Relaxed structures: AgCu2PS4

In AgCu2PS4, one S atom in 16 (site 1 of 3) was replaced by C or Sn. All runs used one cell of 32 atoms, in which the atoms and the lattice relaxed.

AgCu2PS4 (Pmn21), relaxed in r2SCAN0:
{"group": "Pmn2_1", "cell": {"a": 7.682, "b": 6.277, "c": 6.186}, "sites": [["Ag", "2a", 0, 0.1488, 0.9979], ["Cu", "4b", 0.2479, 0.3146, 0.4962], ["P", "2a", 0, 0.811, 0.5038], ["S", "2a", 0, 0.1274, 0.5893], ["S", "2a", 0, 0.7778, 0.1736], ["S", "4b", 0.2172, 0.6636, 0.6257]]}

C substituting for S (site 1 of 3) in AgCu2PS4 (Pmn21), 1 in 16, spin-polarized, relaxed in r2SCAN:
32
Lattice="0 6.2843 6.1516 0 -6.2379 6.1044 7.5132 0.0232 6.128" pbc="T T T"
S 0 -0.839 2.468
P 0 1.145 3.075
S 0 -4.877 5.078
S 0 1.223 5.147
S 2.044 -2.073 5.339
S 3.759 0.855 5.582
Cu 1.884 -4.23 6.145
P 3.748 -1.154 6.084
Ag 0 5.311 6.113
Cu 1.861 2.044 6.15
Ag 0 -1.05 6.626
S 3.657 -1.395 8.15
S 3.856 4.866 8.173
S 1.662 -4.1 8.423
S 1.667 2.159 8.408
S 5.851 2.161 8.447
C 0 -0.543 8.783
Cu 1.398 -1.829 8.987
Ag 3.761 -5.337 9.181
Cu 5.607 -1.948 9.201
Ag 3.752 0.924 9.205
P 0 1.133 9.152
Cu 1.906 4.314 9.225
S 2.118 -2.088 11.385
S 5.395 4.173 11.409
S 5.47 -2.05 11.467
S 3.754 0.879 11.71
P 3.766 -1.13 12.212
Cu 5.629 -4.207 12.273
Cu 5.652 2.067 12.278
S 5.847 2.182 14.536
Cu 6.115 -1.806 15.115

C substituting for S (site 1 of 3) in AgCu2PS4 (Pmn21), 1 in 16, spin-polarized, relaxed in PBEsol:
32
Lattice="0 6.2437 6.0965 0 -6.1918 6.0438 7.3944 0.0259 6.0701" pbc="T T T"
S 0 -0.86 2.43
P 0 1.131 3.054
S 0 -4.853 5.042
S 0 1.164 5.138
S 1.986 -2.071 5.292
S 3.692 0.882 5.498
P 3.695 -1.13 6.021
Cu 1.86 -4.198 6.096
Cu 1.825 2.058 6.087
Ag 0 5.307 6.08
Ag 0 -1.062 6.569
S 3.598 -1.366 8.095
S 3.797 4.852 8.122
S 1.667 -4.057 8.345
S 1.671 2.163 8.324
S 5.727 2.161 8.371
C 0 -0.56 8.664
Cu 1.408 -1.82 8.921
Ag 3.702 -5.311 9.083
Cu 5.52 -1.934 9.125
Ag 3.693 0.907 9.109
P 0 1.105 9.051
Cu 1.875 4.283 9.152
S 2.04 -2.064 11.251
S 5.354 4.154 11.277
S 5.409 -2.045 11.362
S 3.703 0.908 11.568
P 3.699 -1.104 12.091
Cu 5.534 -4.172 12.166
Cu 5.569 2.084 12.157
S 5.723 2.189 14.394
Cu 5.987 -1.794 14.991

C substituting for S (site 1 of 3) in AgCu2PS4 (Pmn21), 1 in 16, spin-polarized, relaxed in HSE06:
32
Lattice="0 6.3349 6.184 0 -6.2994 6.1481 7.5708 0.0177 6.1661" pbc="T T T"
S 0 -0.811 2.489
P 0 1.155 3.095
S 0 -4.943 5.093
S 0 1.267 5.152
S 2.075 -2.092 5.401
S 3.787 0.809 5.622
P 3.771 -1.183 6.14
Ag 0 5.347 6.132
Cu 1.905 -4.293 6.192
Cu 1.895 2.038 6.195
Ag 0 -1.001 6.587
S 3.66 -1.415 8.195
S 3.911 4.902 8.213
S 1.661 -4.159 8.506
S 1.667 2.161 8.484
S 5.91 2.158 8.524
C 0 -0.505 8.804
Cu 1.35 -1.864 8.962
Ag 3.793 -5.405 9.248
P 0 1.182 9.217
Cu 5.643 -1.952 9.271
Ag 3.777 0.912 9.266
Cu 1.928 4.365 9.289
S 2.162 -2.107 11.497
S 5.409 4.21 11.515
S 5.496 -2.075 11.567
S 3.784 0.827 11.788
P 3.8 -1.165 12.307
Cu 5.666 -4.275 12.358
Cu 5.676 2.056 12.361
S 5.904 2.179 14.65
Cu 6.221 -1.846 15.128

C substituting for S (site 1 of 3) in AgCu2PS4 (Pmn21), 1 in 16, spin-polarized, relaxed in r2SCAN0:
32
Lattice="0 6.3058 6.163 0 -6.2593 6.1158 7.5507 0.0233 6.1394" pbc="T T T"
S 0 -0.804 2.48
P 0 1.15 3.084
S 0 -4.899 5.07
S 0 1.265 5.128
S 2.073 -2.073 5.37
S 3.778 0.812 5.604
P 3.76 -1.171 6.111
Ag 0 5.309 6.107
Cu 1.901 -4.265 6.165
Cu 1.888 2.029 6.167
Ag 0 -1.014 6.557
S 3.648 -1.408 8.153
S 3.903 4.874 8.177
S 1.658 2.161 8.446
S 1.652 -4.13 8.466
S 5.899 2.153 8.49
C 0 -0.49 8.792
Cu 1.343 -1.847 8.924
Ag 3.785 -5.362 9.202
Cu 5.626 -1.927 9.226
Ag 3.766 0.921 9.225
P 0 1.197 9.187
Cu 1.925 4.356 9.25
S 2.164 -2.083 11.438
S 5.478 -2.05 11.51
S 5.387 4.199 11.461
S 3.773 0.836 11.744
Cu 5.649 -4.242 12.304
P 3.791 -1.148 12.25
Cu 5.663 2.053 12.307
S 5.893 2.184 14.585
Cu 6.208 -1.824 15.063

Sn substituting for S (site 1 of 3) in AgCu2PS4 (Pmn21), 1 in 16, relaxed in r2SCAN:
32
Lattice="0 6.4484 6.2857 0 -6.3777 6.2118 7.5748 0.0354 6.2488" pbc="T T T"
S 0 -0.823 2.547
P 0 1.184 3.093
S 0 1.442 5.149
S 0 -4.793 5.154
S 2.146 -2.16 5.38
S 3.746 0.865 5.701
Cu 1.959 -4.331 6.195
P 3.739 -1.161 6.226
Ag 0 -0.858 6.167
Cu 1.888 2.107 6.307
Ag 0 5.708 6.263
S 3.688 -1.225 8.337
S 3.887 5.188 8.374
S 1.705 -4.312 8.471
S 5.87 2.101 8.508
S 1.673 2.355 8.574
Sn 0 -1.198 8.741
Cu 5.622 -1.926 9.348
P 0 1.331 9.345
Ag 3.888 -5.316 9.417
Cu 1.953 4.487 9.385
Cu 2.188 -2.4 9.547
Ag 3.687 1.097 9.454
Cu 5.387 4.013 9.584
S 5.429 -2.124 11.629
S 2.101 -2.062 11.776
S 5.474 4.351 11.813
S 3.829 0.901 11.95
Cu 5.616 -4.296 12.444
P 3.835 -1.125 12.475
Cu 5.687 2.143 12.556
S 5.902 2.391 14.823

Sn substituting for S (site 1 of 3) in AgCu2PS4 (Pmn21), 1 in 16, relaxed in PBEsol:
32
Lattice="0 6.4145 6.2497 0 -6.3113 6.1425 7.4568 0.0516 6.1961" pbc="T T T"
S 0 -0.838 2.497
P 0 1.167 3.079
S 0 -4.778 5.113
S 0 1.372 5.16
S 2.074 -2.135 5.325
S 3.676 0.91 5.636
Cu 1.935 -4.273 6.122
Ag 0 -0.904 6.117
P 3.678 -1.12 6.173
Ag 0 5.669 6.234
Cu 1.845 2.138 6.253
S 3.623 -1.13 8.296
S 3.833 5.233 8.349
S 1.702 -4.249 8.368
S 5.755 2.113 8.422
S 1.671 2.371 8.498
Sn 0 -1.23 8.696
Ag 3.813 -5.217 9.333
Cu 5.52 -1.89 9.267
P 0 1.32 9.259
Cu 1.937 4.473 9.321
Ag 3.644 1.146 9.386
Cu 2.216 -2.394 9.462
Cu 5.241 3.969 9.515
S 5.383 -2.084 11.521
S 2.036 -2.009 11.651
S 5.421 4.354 11.705
S 3.781 0.962 11.832
Cu 5.522 -4.222 12.318
P 3.779 -1.068 12.369
Cu 5.612 2.19 12.449
S 5.786 2.423 14.694

Sn substituting for S (site 1 of 3) in AgCu2PS4 (Pmn21), 1 in 16, relaxed in HSE06:
32
Lattice="0 6.5229 6.3259 0 -6.456 6.2563 7.5987 0.0335 6.2911" pbc="T T T"
S 0 -0.779 2.544
P 0 1.208 3.1
S 0 1.474 5.14
S 0 -4.843 5.168
S 2.166 -2.18 5.425
S 3.762 0.814 5.722
Cu 1.971 -4.395 6.241
Ag 0 -0.834 6.166
P 3.742 -1.187 6.271
Ag 0 5.798 6.261
Cu 1.907 2.076 6.373
S 3.648 -1.247 8.363
S 3.95 5.243 8.398
S 1.693 -4.361 8.552
S 5.906 2.129 8.587
S 1.673 2.381 8.661
Sn 0 -1.146 8.754
Cu 5.63 -1.922 9.398
P 0 1.378 9.414
Cu 1.969 4.567 9.433
Ag 3.897 -5.414 9.461
Ag 3.701 1.076 9.495
Cu 2.173 -2.438 9.665
Cu 5.426 4.052 9.699
S 5.433 -2.146 11.716
S 2.126 -2.089 11.917
S 3.836 0.848 12.013
S 5.473 4.4 11.951
Cu 5.628 -4.362 12.532
P 3.857 -1.154 12.562
Cu 5.692 2.11 12.664
S 5.926 2.414 14.952

Sn substituting for S (site 1 of 3) in AgCu2PS4 (Pmn21), 1 in 16, relaxed in r2SCAN0:
32
Lattice="0 6.48 6.2998 0 -6.4223 6.2395 7.5692 0.0289 6.2696" pbc="T T T"
S 0 -0.783 2.551
P 0 1.198 3.088
S 0 -4.811 5.148
S 0 1.477 5.113
S 2.165 -2.174 5.401
S 3.748 0.805 5.708
Ag 0 -0.839 6.139
Cu 1.961 -4.377 6.227
P 3.728 -1.187 6.251
Cu 1.901 2.057 6.347
Ag 0 5.765 6.257
S 3.629 -1.257 8.33
S 3.94 5.194 8.36
S 1.684 -4.345 8.525
S 5.885 2.106 8.555
S 1.665 2.359 8.625
Sn 0 -1.131 8.715
Ag 3.879 -5.386 9.436
Cu 5.603 -1.916 9.366
P 0 1.368 9.379
Cu 1.967 4.535 9.396
Ag 3.69 1.065 9.466
Cu 2.146 -2.423 9.636
Cu 5.423 4.029 9.667
S 5.404 -2.146 11.671
S 2.117 -2.084 11.882
S 5.452 4.367 11.912
S 3.821 0.833 11.977
Cu 5.608 -4.348 12.496
P 3.841 -1.158 12.52
Cu 5.668 2.086 12.617
S 5.904 2.388 14.894
